Relaxed structures: NpSi2

In NpSi2, one Np atom in 8 was replaced by Ca, Nb or Ta. All runs used one cell of 24 atoms, in which the atoms and the lattice relaxed.

Ca substituting for Np in NpSi2 (C2/c), 1 in 8, spin-polarized, relaxed in PBEsol:
24
Lattice="-1.9686 1.9686 7.0349 7.7958 -0.0036 -0.0206 -0.0036 7.7958 0.0206" pbc="T T T"
Ca 5.842 1.942 -0.01
Np 1.937 5.837 0.01
Np 5.832 5.831 0.011
Si 0.011 3.91 1.171
Si 3.868 3.908 1.162
Si 0.005 7.785 1.177
Si 3.87 7.786 1.168
Si 0.016 1.955 2.367
Si 3.879 1.953 2.357
Si -0.009 5.859 2.377
Si 3.898 5.858 2.367
Np 1.949 3.92 3.529
Np 5.841 3.91 3.507
Np 1.94 7.809 3.528
Np 5.848 7.814 3.506
Si 3.884 1.947 4.657
Si -0.007 1.97 4.668
Si -0.009 5.859 4.679
Si 3.882 5.88 4.668
Si 1.921 1.942 5.867
Si 5.839 1.936 5.852
Si 1.917 5.873 5.879
Si 5.837 5.876 5.864
Np -0.033 3.905 7.024

Ta substituting for Np in NpSi2 (C2/c), 1 in 8, spin-polarized, relaxed in PBEsol:
24
Lattice="-1.9304 1.9304 7.0491 7.6555 -0.0036 -0.0175 -0.0036 7.6555 0.0175" pbc="T T T"
Np 1.903 1.905 0.045
Ta 5.737 1.908 -0.009
Np 1.895 5.725 0.009
Si 3.888 3.813 1.131
Si 3.894 7.672 1.147
Si -0.087 3.811 1.153
Si -0.095 7.675 1.171
Si 3.861 5.755 2.347
Si -0.038 1.918 2.4
Si 3.868 1.917 2.365
Si -0.038 5.755 2.379
Np 1.922 3.833 3.461
Np 5.728 3.829 3.516
Np 1.923 7.683 3.533
Np 5.728 7.678 3.588
Si 3.814 5.718 4.649
Si -0.002 1.965 4.702
Si 3.816 1.969 4.666
Si -0.005 5.722 4.688
Si 1.915 1.999 5.903
Si 5.713 1.989 5.901
Si 1.915 5.665 5.896
Si 5.707 5.669 5.896
Np 3.801 7.66 7.005
